Tetragonal Sn2Pb3SeTe4 from first principles

Sn2Pb3SeTe4 was built from Sn2Ge3SeTe4 (I4/mmm; itself made from Ge5SeTe4 by substitution) by replacing Ge by Pb.

Method
Structure relaxed by r2SCAN in the program VASP. Also run on that structure: the hybrid HSE06 (VASP). Relaxed separately: PBEsol (VASP).

Computing times, on virtual CPUs of a shared AMD EPYC server
Method | k-points | One run
r2SCAN (VASP) | 7×7×7 | 4.4 min on 8 CPUs
PBEsol (VASP) | 7×7×7 | 4.9 min on 2 CPUs
LAK (VASP) | 7×7×7 | 6.9 min on 6 CPUs
TASK (VASP) | 7×7×7 | 3.8 min on 6 CPUs
CAM-B3LYP (VASP) | 4×4×4 | 26 min on 16 CPUs
HSE06 (VASP) | 4×4×4 | 34 min on 16 CPUs
One run is the wall time to compute the 10-atom cell from scratch, at fixed geometry with those k-points, plus any analysis of its bands, orbitals and charges, which differs between methods.

Spin-orbit coupling is left out of the properties listed below, though the crystal holds Pb and Te.

Structure
The crystal is tetragonal (I4/mmm). Its primitive cell in JSON:
{"lattice_angstrom": [[0.0, -4.5305, 0.0], [-4.5305, 0.0, 0.0], [2.2653, -2.2653, -15.9934]], "species": ["Pb", "Pb", "Pb", "Se", "Sn", "Sn", "Te", "Te", "Te", "Te"], "fractional": [[0.7988, 0.2012, 0.4023], [0.2012, 0.7988, 0.5977], [0.0, 0.0, 0.0], [0.5, 0.5, 0.0], [0.5952, 0.4048, 0.8096], [0.4048, 0.5952, 0.1904], [0.9003, 0.0997, 0.1994], [0.3037, 0.6963, 0.3925], [0.6963, 0.3037, 0.6075], [0.0997, 0.9003, 0.8006]]}

Properties
Method | Band gap (eV) | Formation energy (eV/atom) | Volume per atom (Å³)
r2SCAN | 0.23 | −0.428 | 32.83
HSE06 | 0.37 | n/a | n/a
PBEsol | 0.00 | −0.358 | 31.51

The r2SCAN gap is so narrow that the bands may be crossed or inverted. CAM-B3LYP typically makes a semiconductor's gap 2.5 eV too wide. The hybrid CAM-B3LYP in the program VASP disagrees on the band gap, giving 3.09 eV. TASK in the program VASP disagrees on the band gap, giving 0.71 eV.

Stability
At 0 K, the machine-learned potential PET-OMat-S finds it unstable, with imaginary vibration at the zone centre (down to 36i cm⁻¹).